Monoclinic Ba8Zn4N4SbAs2P from first principles

Ba8Zn4N4SbAs2P was built from Sr2ZnNAs (P21/m) by replacing 50% of the As by P in an ordered pattern, then replacing Sr by Ba, then replacing 50% of the P by Sb in an ordered pattern.

How was it computed?
VASP relaxed the cell in HSE06, with PBE PAW potentials (N, P, Zn, As, Sb_GW, Ba_sv_GW), a 520 eV cutoff, Gaussian smearing of 0.02 eV, 25% exact exchange screened at 0.2 1/Å, and energies, forces and stresses corrected to twice the k-points along each axis by r2SCAN's change. A copy was also relaxed with r2SCAN (VASP).

Computing times, on virtual CPUs of a shared AMD EPYC server
Method | k-points | One run
HSE06 (VASP) | 2×2×2 | 15 min on 16 CPUs
r2SCAN (VASP) | 3×3×3 | 8.7 min on 16 CPUs
TASK (VASP) | 3×3×3 | 17 min on 8 CPUs
One run is the wall time to compute the 20-atom cell from scratch, at fixed geometry with those k-points, plus any analysis of its bands, orbitals and charges, which differs between methods. Semilocal runs correct the energies, forces and stresses of HSE06 (VASP) for a coarse k-mesh, and a single run's time leaves them out.

Spin-orbit coupling is left out of the properties listed below, though the crystal holds Sb. The formation energy's elemental references include orthorhombic P. The HSE06 k-mesh is coarse, which can put its gap about 0.1 eV off.

Where are the atoms?
data_Ba8Zn4N4SbAs2P
_symmetry_space_group_name_H-M 'Cm'
_symmetry_Int_Tables_number 8
_cell_length_a 14.436
_cell_length_b 8.429
_cell_length_c 9.735
_cell_angle_alpha 90
_cell_angle_beta 116.16
_cell_angle_gamma 90
loop_
_atom_site_label
_atom_site_fract_x
_atom_site_fract_y
_atom_site_fract_z
N1 0.6246 0 0.1727
N2 0.1227 0 0.1725
N3 0.1263 0.2481 0.8286
Zn1 0.5219 0 0.2504
Zn2 0.0182 0 0.246
Zn3 0.2293 0.2339 0.7532
Sb1 0.8073 0 0.6975
P1 0.302 0 0.7017
As1 0.4454 0.2489 0.2995
Ba1 0.5309 0 0.6254
Ba2 0.0294 0 0.6188
Ba3 0.2197 0.2455 0.3742
Ba4 0.244 0 0.0374
Ba5 0.7467 0 0.037
Ba6 0.0055 0.2544 0.9648

What is known of its stability?
At 0 K, the machine-learned potential PET-OMat-S finds no imaginary vibration in a supercell of 80 atoms.

What does the calculation predict?
Property | Method and value
Band gap (eV) | HSE06 gives 1.29, r2SCAN gives 0.85
Formation energy (eV/atom) | HSE06 gives −0.818, r2SCAN gives −0.934
Volume per atom (Å³) | HSE06 gives 26.58, r2SCAN gives 26.58

In HSE06 the gap is direct in this ordered cell; the conduction edge is mainly Ba d and Zn p. PBEsol in the program VASP disagrees on the band gap, giving 0.52 eV.